Relaxed structures: BaSrIrO4

Biaxial strain was applied to BaSrIrO4 in the (001) plane. Positive strain is tensile. The atoms and the rest of the lattice relaxed, so that the only stress is the imposed one.

BaSrIrO4 (I4mm), unstable to distortion according to a learned potential, relaxed in PBEsol (VASP):
{"group": "I4mm", "cell": {"a": 3.945, "c": 12.891}, "sites": [["Ba", "2a", 0, 0, 0.6495], ["Ir", "2a", 0, 0, 0.0029], ["O", "2a", 0, 0, 0.1636], ["O", "2a", 0, 0, 0.8438], ["O", "4b", 0, 0.5, 0.4912], ["Sr", "2a", 0, 0, 0.3579]]}

BaSrIrO4 (I4mm), unstable to distortion according to a learned potential, relaxed in r2SCAN (VASP):
{"group": "I4mm", "cell": {"a": 3.973, "c": 13.021}, "sites": [["Ba", "2a", 0, 0, 0.6492], ["Ir", "2a", 0, 0, 0.0019], ["O", "2a", 0, 0, 0.1626], ["O", "2a", 0, 0, 0.844], ["O", "4b", 0, 0.5, 0.4921], ["Sr", "2a", 0, 0, 0.3583]]}

BaSrIrO4 (I4mm), +0.8% biaxial strain in the (001) plane, relaxed in PBEsol (VASP):
{"group": "I4mm", "cell": {"a": 3.976, "c": 12.835}, "sites": [["Ba", "2a", 0, 0, 0.6491], ["Ir", "2a", 0, 0, 0.0028], ["O", "2a", 0, 0, 0.1637], ["O", "2a", 0, 0, 0.8435], ["O", "4b", 0, 0.5, 0.4914], ["Sr", "2a", 0, 0, 0.3581]]}

BaSrIrO4 (I4mm), +1.6% biaxial strain in the (001) plane, relaxed in PBEsol (VASP):
{"group": "I4mm", "cell": {"a": 4.008, "c": 12.778}, "sites": [["Ba", "2a", 0, 0, 0.6486], ["Ir", "2a", 0, 0, 0.0027], ["O", "2a", 0, 0, 0.1639], ["O", "2a", 0, 0, 0.8432], ["O", "4b", 0, 0.5, 0.4916], ["Sr", "2a", 0, 0, 0.3584]]}

BaSrIrO4 (I4mm), +2.4% biaxial strain in the (001) plane, relaxed in PBEsol (VASP):
{"group": "I4mm", "cell": {"a": 4.039, "c": 12.721}, "sites": [["Ba", "2a", 0, 0, 0.6481], ["Ir", "2a", 0, 0, 0.0025], ["O", "2a", 0, 0, 0.164], ["O", "2a", 0, 0, 0.8429], ["O", "4b", 0, 0.5, 0.4919], ["Sr", "2a", 0, 0, 0.3587]]}

BaSrIrO4 (I4mm), +2.4% biaxial strain in the (001) plane, relaxed in r2SCAN (VASP):
{"group": "I4mm", "cell": {"a": 4.068, "c": 12.846}, "sites": [["Ba", "2a", 0, 0, 0.6477], ["Ir", "2a", 0, 0, 0.0016], ["O", "2a", 0, 0, 0.1631], ["O", "2a", 0, 0, 0.8432], ["O", "4b", 0, 0.5, 0.4927], ["Sr", "2a", 0, 0, 0.359]]}

BaSrIrO4 (I4mm), +2.4% biaxial strain in the (001) plane, other dimensions held, relaxed in PBEsol (VASP):
{"group": "I4mm", "cell": {"a": 4.039, "c": 12.893}, "sites": [["Ba", "2a", 0, 0, 0.6484], ["Ir", "2a", 0, 0, 0.0024], ["O", "2a", 0, 0, 0.1627], ["O", "2a", 0, 0, 0.8438], ["O", "4b", 0, 0.5, 0.4918], ["Sr", "2a", 0, 0, 0.3591]]}
